Relaxed structures: CoAl

Hydrostatic pressure was applied to CoAl. The atoms and the lattice relaxed at each pressure.

CoAl (Pm-3m), relaxed in PW91 (SIESTA):
{"group": "Pm-3m", "cell": {"a": 2.858}, "sites": [["Al", "1a", 0, 0, 0], ["Co", "1b", 0.5, 0.5, 0.5]]}

CoAl (Pm-3m), at 5 GPa, relaxed in PBEsol (our DFT code):
{"group": "Pm-3m", "cell": {"a": 2.8}, "sites": [["Al", "1a", 0, 0, 0], ["Co", "1b", 0.5, 0.5, 0.5]]}

CoAl (Pm-3m), at 5 GPa, relaxed in vdW-DF-cx (VASP):
{"group": "Pm-3m", "cell": {"a": 2.806}, "sites": [["Al", "1a", 0, 0, 0], ["Co", "1b", 0.5, 0.5, 0.5]]}

CoAl (Pm-3m), at 5 GPa, relaxed in PW91 (SIESTA):
{"group": "Pm-3m", "cell": {"a": 2.832}, "sites": [["Al", "1a", 0, 0, 0], ["Co", "1b", 0.5, 0.5, 0.5]]}

CoAl (Pm-3m), at 10 GPa, relaxed in PBEsol (our DFT code):
{"group": "Pm-3m", "cell": {"a": 2.779}, "sites": [["Al", "1a", 0, 0, 0], ["Co", "1b", 0.5, 0.5, 0.5]]}

CoAl (Pm-3m), at 10 GPa, relaxed in vdW-DF-cx (VASP):
{"group": "Pm-3m", "cell": {"a": 2.785}, "sites": [["Al", "1a", 0, 0, 0], ["Co", "1b", 0.5, 0.5, 0.5]]}

CoAl (Pm-3m), at 10 GPa, relaxed in PW91 (SIESTA):
{"group": "Pm-3m", "cell": {"a": 2.809}, "sites": [["Al", "1a", 0, 0, 0], ["Co", "1b", 0.5, 0.5, 0.5]]}

CoAl (Pm-3m), at 15 GPa, relaxed in PBEsol (our DFT code):
{"group": "Pm-3m", "cell": {"a": 2.76}, "sites": [["Al", "1a", 0, 0, 0], ["Co", "1b", 0.5, 0.5, 0.5]]}

CoAl (Pm-3m), at 15 GPa, relaxed in vdW-DF-cx (VASP):
{"group": "Pm-3m", "cell": {"a": 2.766}, "sites": [["Al", "1a", 0, 0, 0], ["Co", "1b", 0.5, 0.5, 0.5]]}

CoAl (Pm-3m), at 15 GPa, relaxed in r2SCAN (our DFT code):
{"group": "Pm-3m", "cell": {"a": 2.762}, "sites": [["Al", "1a", 0, 0, 0], ["Co", "1b", 0.5, 0.5, 0.5]]}

CoAl (Pm-3m), at 15 GPa, relaxed in PW91 (SIESTA):
{"group": "Pm-3m", "cell": {"a": 2.79}, "sites": [["Al", "1a", 0, 0, 0], ["Co", "1b", 0.5, 0.5, 0.5]]}
